Relaxed structures: TiCoGe

One point defect at a time was put into TiCoGe: Ti-on-Ge antisite (next to 6 Co and 3 Ti); N interstitial; B interstitial. The perfect cell has 27 atoms. Its lattice was held, and the atoms relaxed.

TiCoGe (P31m), spin-polarized, relaxed in PBE:
{"group": "P31m", "cell": {"a": 6.179, "c": 3.751}, "sites": [["Co", "3c", 0, 0.7575, 0.001], ["Ge", "1a", 0, 0, 0.501], ["Ge", "2b", "1/3", "2/3", 0.9992], ["Ti", "3c", 0, 0.4315, 0.4992]]}

A neutral N interstitial in TiCoGe (P31m), 27-atom cell, spin-polarized, relaxed in PBE:
28
Lattice="6.1788 0 3.7505 -3.0894 5.351 3.7505 -3.0894 -5.351 3.7505" pbc="T T T"
Ge 0.205 0 1.954
Co -0.751 -1.296 3.718
N 4.224 0 3.693
Co -0.751 1.296 3.718
Ge 0.011 -3.541 3.753
Ge 0.011 3.541 3.753
Co 1.455 0 4.014
Ti -1.775 -2.987 5.544
Ti -1.775 2.987 5.544
Ti 3.692 0 5.57
Ti 1.283 -2.193 5.66
Ti -2.853 0 5.656
Ge -0.261 0 5.656
Ti 1.283 2.193 5.66
Co 1.456 0 7.3
Co 2.321 -3.945 7.495
Ge -0.119 -3.473 7.481
Ge 3.093 -1.712 7.466
Co -4.646 0 7.528
Ge 3.093 1.712 7.466
Ge -0.119 3.473 7.481
Co 2.321 3.945 7.495
Co -0.785 -1.254 7.61
Co -0.785 1.254 7.61
Ti -2.566 0 9.344
Ti 1.335 -2.352 9.375
Ge 0.213 0 9.353
Ti 1.335 2.352 9.375

A neutral B interstitial in TiCoGe (P31m), 27-atom cell, spin-polarized, relaxed in PBE:
28
Lattice="6.1788 0 3.7505 -3.0894 5.351 3.7505 -3.0894 -5.351 3.7505" pbc="T T T"
Ge 0.132 0 1.898
Ge 0.009 -3.515 3.7
Co -0.76 -1.281 3.71
Co -0.76 1.281 3.71
Ge 0.009 3.515 3.7
Ge -3.138 -1.823 3.815
Co 1.671 0 3.786
B 3.869 0 3.769
Ge -3.138 1.823 3.815
Ti -1.735 -3.047 5.587
Ti 1.325 -2.284 5.628
Ti -2.608 0 5.632
Ge 0.037 0 5.577
Ti 1.325 2.284 5.628
Ti -1.735 3.047 5.587
Ti 3.592 0 5.888
Co -4.666 0 7.446
Co 2.298 -4.078 7.516
Ge -0.025 -3.448 7.517
Co -0.776 -1.252 7.475
Co 1.49 0 7.48
Co -0.776 1.252 7.475
Ge -0.025 3.448 7.517
Co 2.298 4.078 7.516
Ti -2.685 0 9.157
Ti 1.284 -2.258 9.444
Ge -0.01 0 9.355
Ti 1.284 2.258 9.444
